Computed properties of K2MoF5 (P4/mmm)

This crystal was modelled from Cs2MoF5 (P4/mmm) by replacing Cs by K.

How was it computed?
Our DFT code relaxed the cell in HSE06, with our DFT code's soft PAW datasets, plane waves to 420 eV, Gaussian smearing of 0.02 eV. That geometry also served for G0W0@r2SCAN (VASP).

Computing times, on virtual CPUs of a shared AMD EPYC server
Method | k-points | One run
HSE06 (our DFT code) | 4×4×6 | 1.7 min on 2 CPUs
r2SCAN (our DFT code) | 4×4×6 | 36 s on 1 CPU
TPSS (VASP) | 4×4×6 | not given
r2SCAN+SOC (VASP) | 4×4×6 | not given
TASK (VASP) | 4×4×6 | not given
DSH (VASP) | 2×2×3 | not given
G0W0@r2SCAN (VASP) | 2×2×4 | not given
evGW0@r2SCAN (VASP) | 2×2×4 | not given
G0W0+BSE (VASP) | 5×5×7 | not given
PBEsol+DMFT (w2dynamics) | 8×6×6 | not given
One run is the wall time to compute the 8-atom cell from scratch, at fixed geometry with those k-points, plus any analysis of its bands, orbitals and charges, which differs between methods. One run of DSH (VASP) leaves out the run for its permittivity. The time of a method with +BSE in its name includes its semilocal bands and screening, but not the run whose gap it borrows. DMFT's k-points and times are for primitive cells, which can have fewer atoms, and one run covers its bands and all the iterations of its loop.

A machine-learned potential finds that this structure, once disturbed, distorts and gains at least 52 meV per atom. Relaxed with PBEsol (GPAW) in place of PBEsol (our DFT code), this cell has proportions that differ by 3%, so its geometry is uncertain. The G0W0@r2SCAN gap is rough, as its basis and k-mesh aren't fully converged. Bulk K2MoF5 was computed with parallel spins. At its relaxed geometry under PBEsol, the lower of two antiparallel starts ends about 95 meV per magnetic atom lower, so the moment, gap and stability given are not the ground state's.

What does the calculation predict?
Property | Method and value
Band gap (eV) | HSE06 gives 3.48, G0W0@r2SCAN gives 5.09
Formation energy (eV/atom) | HSE06 gives −2.718
Spin moment per atom (μB) | HSE06 gives 0.38
Volume per atom (Å³) | HSE06 gives 19.63

In GPAW, PBEsol converged to another spin state. The self-consistent evGW0@r2SCAN in the program VASP gives a band gap of 5.35 eV. Local-orbital LDA in the program SIESTA disagrees on the band gap, giving 0.61 eV. The hybrid DSH in the program VASP disagrees on the band gap, giving 7.46 eV. Dynamical mean-field theory (PBEsol+DMFT in w2dynamics; U = 3.7 eV and J = 0.53 eV on Mo d; a static U of 12 eV on F p) describes the paramagnet at 600 K. Such results depend on U and J. The paramagnet is an insulator, but the Monte Carlo doesn't settle the size of its gap. It has unscreened d moments of up to 2.8 μB. Excitons were added by the Bethe-Salpeter equation (G0W0+BSE, in VASP), on r2SCAN bands moved rigidly to the gap of G0W0@r2SCAN. In tests, such excitons' binding energies lay 10 to 90% above those of published calculations. The ions are held still. In a polar crystal their screening weakens the real binding, at times severalfold if it is well under 1 eV. In a magnet the binding energy is rough, and excitons that flip a spin are left out. In G0W0+BSE, the lowest direct exciton's binding energy is 4.34 eV. The binding energy counts from the smallest direct gap, and that exciton is dark or weak.

What is known of its stability?
At 0 K, HSE06 finds it unstable in this magnetic order.

Where are the atoms?
data_K2MoF5
_symmetry_space_group_name_H-M 'P4/mmm'
_symmetry_Int_Tables_number 123
_cell_length_a 6.205
_cell_length_b 6.205
_cell_length_c 4.078
_cell_angle_alpha 90
_cell_angle_beta 90
_cell_angle_gamma 90
loop_
_atom_site_label
_atom_site_fract_x
_atom_site_fract_y
_atom_site_fract_z
F1 0 0 0.5
F2 0.2308 0.2308 0
Mo1 0 0 0
K1 0 0.5 0.5